Relaxed structures: W3Mn

In W3Mn, every Mn atom was replaced by Fe or Re. Each began in the structure of W3Mn, and the atoms and the lattice relaxed within its symmetry.

W3Re (R-3m), relaxed in LDA (GPAW):
{"group": "R-3m", "cell": {"a": 8.792, "c": 2.706}, "sites": [["Re", "3a", 0, 0, 0], ["W", "9e", 0, 0.5, 0]]}

W3Re (R-3m), held on the lattice of W3Mn, relaxed in LDA (GPAW):
{"group": "R-3m", "cell": {"a": 8.616, "c": 2.664}, "sites": [["Re", "3a", 0, 0, 0], ["W", "9e", 0, 0.5, 0]]}
